Relaxed structures: YRuPO

Biaxial strain was applied to YRuPO in the (001) plane. Positive strain is tensile. Indices refer to the conventional cell of the ordered crystal (P4/nmm). The atoms and the rest of the lattice relaxed, so that the only stress is the imposed one.

YRuPO (P4/nmm), relaxed in r2SCAN (our DFT code):
{"group": "P4/nmm", "origin": 2, "cell": {"a": 3.964, "c": 7.934}, "sites": [["O", "2b", 0.25, 0.75, 0.5], ["P", "2c", 0.25, 0.25, 0.149], ["Ru", "2a", 0.25, 0.75, 0], ["Y", "2c", 0.25, 0.25, 0.6337]]}

YRuPO (P4/nmm), relaxed in PBEsol (VASP):
{"group": "P4/nmm", "origin": 2, "cell": {"a": 3.946, "c": 7.787}, "sites": [["O", "2b", 0.25, 0.75, 0.5], ["P", "2c", 0.25, 0.25, 0.1528], ["Ru", "2a", 0.25, 0.75, 0], ["Y", "2c", 0.25, 0.25, 0.6351]]}

YRuPO (P4/nmm), -1% biaxial strain in the (001) plane, relaxed in r2SCAN (our DFT code):
{"group": "P4/nmm", "origin": 2, "cell": {"a": 3.925, "c": 8.025}, "sites": [["O", "2b", 0.25, 0.75, 0.5], ["P", "2c", 0.25, 0.25, 0.1505], ["Ru", "2a", 0.25, 0.75, 0], ["Y", "2c", 0.25, 0.25, 0.6346]]}

YRuPO (P4/nmm), -1% biaxial strain in the (001) plane, relaxed in PBEsol (VASP):
{"group": "P4/nmm", "origin": 2, "cell": {"a": 3.906, "c": 7.883}, "sites": [["O", "2b", 0.25, 0.75, 0.5], ["P", "2c", 0.25, 0.25, 0.1544], ["Ru", "2a", 0.25, 0.75, 0], ["Y", "2c", 0.25, 0.25, 0.636]]}

YRuPO (P4/nmm), -0.5% biaxial strain in the (001) plane, relaxed in r2SCAN (our DFT code):
{"group": "P4/nmm", "origin": 2, "cell": {"a": 3.945, "c": 7.978}, "sites": [["O", "2b", 0.25, 0.75, 0.5], ["P", "2c", 0.25, 0.25, 0.1497], ["Ru", "2a", 0.25, 0.75, 0], ["Y", "2c", 0.25, 0.25, 0.6342]]}

YRuPO (P4/nmm), -0.5% biaxial strain in the (001) plane, relaxed in PBEsol (VASP):
{"group": "P4/nmm", "origin": 2, "cell": {"a": 3.926, "c": 7.834}, "sites": [["O", "2b", 0.25, 0.75, 0.5], ["P", "2c", 0.25, 0.25, 0.1536], ["Ru", "2a", 0.25, 0.75, 0], ["Y", "2c", 0.25, 0.25, 0.6356]]}

YRuPO (P4/nmm), +0.5% biaxial strain in the (001) plane, relaxed in r2SCAN (our DFT code):
{"group": "P4/nmm", "origin": 2, "cell": {"a": 3.984, "c": 7.889}, "sites": [["O", "2b", 0.25, 0.75, 0.5], ["P", "2c", 0.25, 0.25, 0.1484], ["Ru", "2a", 0.25, 0.75, 0], ["Y", "2c", 0.25, 0.25, 0.6332]]}

YRuPO (P4/nmm), +0.5% biaxial strain in the (001) plane, relaxed in PBEsol (VASP):
{"group": "P4/nmm", "origin": 2, "cell": {"a": 3.966, "c": 7.74}, "sites": [["O", "2b", 0.25, 0.75, 0.5], ["P", "2c", 0.25, 0.25, 0.1521], ["Ru", "2a", 0.25, 0.75, 0], ["Y", "2c", 0.25, 0.25, 0.6346]]}

YRuPO (P4/nmm), +1% biaxial strain in the (001) plane, relaxed in r2SCAN (our DFT code):
{"group": "P4/nmm", "origin": 2, "cell": {"a": 4.004, "c": 7.845}, "sites": [["O", "2b", 0.25, 0.75, 0.5], ["P", "2c", 0.25, 0.25, 0.1478], ["Ru", "2a", 0.25, 0.75, 0], ["Y", "2c", 0.25, 0.25, 0.6327]]}

YRuPO (P4/nmm), +1% biaxial strain in the (001) plane, relaxed in PBEsol (VASP):
{"group": "P4/nmm", "origin": 2, "cell": {"a": 3.985, "c": 7.694}, "sites": [["O", "2b", 0.25, 0.75, 0.5], ["P", "2c", 0.25, 0.25, 0.1514], ["Ru", "2a", 0.25, 0.75, 0], ["Y", "2c", 0.25, 0.25, 0.6341]]}

YRuPO (P4/nmm), +1% biaxial strain in the (001) plane, other dimensions held, relaxed in r2SCAN (our DFT code):
{"group": "P4/nmm", "origin": 2, "cell": {"a": 4.004, "c": 7.933}, "sites": [["O", "2b", 0.25, 0.75, 0.5], ["P", "2c", 0.25, 0.25, 0.1468], ["Ru", "2a", 0.25, 0.75, 0], ["Y", "2c", 0.25, 0.25, 0.6322]]}

YRuPO (P4/nmm), +1% biaxial strain in the (001) plane, other dimensions held, relaxed in PBEsol (VASP):
{"group": "P4/nmm", "origin": 2, "cell": {"a": 3.985, "c": 7.787}, "sites": [["O", "2b", 0.25, 0.75, 0.5], ["P", "2c", 0.25, 0.25, 0.1502], ["Ru", "2a", 0.25, 0.75, 0], ["Y", "2c", 0.25, 0.25, 0.6336]]}
